Relaxed structures: Nd2InTl

Superlattices of Nd2InTl and Nd2InAl were built with (100) interfaces. Each has n planes of Tl and then n of Al, and n was varied. Each stands free: its atoms and lattice relaxed, so the two kinds of layer share one in-plane lattice. The two pure crystals are given unstrained, in the same structure.

Nd2InTl (P4/mmm), spin-polarized, relaxed in PBEsol (VASP):
{"group": "P4/mmm", "cell": {"a": 3.835, "c": 7.667}, "sites": [["In", "1c", 0.5, 0.5, 0], ["Nd", "2g", 0, 0, 0.2483], ["Tl", "1d", 0.5, 0.5, 0.5]]}

Nd2InTl (P4/mmm), spin-polarized, relaxed in PBEsol+U (our DFT code):
{"group": "P4/mmm", "cell": {"a": 3.979, "c": 7.839}, "sites": [["In", "1c", 0.5, 0.5, 0], ["Nd", "2g", 0, 0, 0.2486], ["Tl", "1d", 0.5, 0.5, 0.5]]}

Nd2InTl (P4/mmm), spin-polarized, relaxed in r2SCAN (our DFT code):
{"group": "P4/mmm", "cell": {"a": 3.904, "c": 7.889}, "sites": [["In", "1c", 0.5, 0.5, 0], ["Nd", "2g", 0, 0, 0.2488], ["Tl", "1d", 0.5, 0.5, 0.5]]}

Nd2InAl (P4/mmm), spin-polarized, relaxed in PBEsol (VASP) (doubtful):
{"group": "P4/mmm", "cell": {"a": 3.728, "c": 7.48}, "sites": [["Al", "1d", 0.5, 0.5, 0.5], ["In", "1c", 0.5, 0.5, 0], ["Nd", "2g", 0, 0, 0.2652]]}

Nd2InAl (P4/mmm), spin-polarized, relaxed in PBEsol+U (our DFT code):
{"group": "P4/mmm", "cell": {"a": 3.887, "c": 7.672}, "sites": [["Al", "1d", 0.5, 0.5, 0.5], ["In", "1c", 0.5, 0.5, 0], ["Nd", "2g", 0, 0, 0.2615]]}

Nd2InAl (P4/mmm), spin-polarized, relaxed in r2SCAN (our DFT code):
{"group": "P4/mmm", "cell": {"a": 3.783, "c": 7.769}, "sites": [["Al", "1d", 0.5, 0.5, 0.5], ["In", "1c", 0.5, 0.5, 0], ["Nd", "2g", 0, 0, 0.2612]]}
